Relaxed structures: CsKGa2Pb2

Superlattices of CsKGa2Pb2 and CsKTl2Pb2 were built with (100) interfaces. Each has n planes of Ga and then n of Tl, and n was varied. Indices refer to the conventional cell of the ordered crystal (P4mm). Each stands free: its atoms and lattice relaxed, so the two kinds of layer share one in-plane lattice. The two pure crystals are given unstrained, in the same structure.

CsKTlGaPb2 (Pmm2), 1 + 1 superlattice, relaxed in PBEsol (VASP):
{"group": "Pmm2", "cell": {"a": 4.89, "b": 4.917, "c": 9.035}, "sites": [["Cs", "1a", 0, 0, 0.003], ["Ga", "1b", 0, 0.5, 0.3512], ["K", "1d", 0.5, 0.5, 0.6563], ["Pb", "1a", 0, 0, 0.5547], ["Pb", "1d", 0.5, 0.5, 0.1522], ["Tl", "1c", 0.5, 0, 0.351]]}

CsKTlGaPb2 (Pm), 2 + 2 superlattice, relaxed in PBEsol (VASP):
{"group": "Pm", "cell": {"a": 9.087, "b": 4.856, "c": 9.806, "beta": 90.03}, "sites": [["Cs", "1a", 0.0073, 0, 0.4953], ["Cs", "1a", 0.9962, 0, 0.0049], ["Ga", "1a", 0.3496, 0, 0.2482], ["Ga", "1b", 0.3525, 0.5, 0.0013], ["K", "1b", 0.657, 0.5, 0.7538], ["K", "1b", 0.6578, 0.5, 0.246], ["Pb", "1a", 0.5476, 0, 0.0129], ["Pb", "1a", 0.5594, 0, 0.4866], ["Pb", "1b", 0.1477, 0.5, 0.7633], ["Pb", "1b", 0.1593, 0.5, 0.2372], ["Tl", "1a", 0.3568, 0, 0.7515], ["Tl", "1b", 0.3459, 0.5, 0.4989]]}
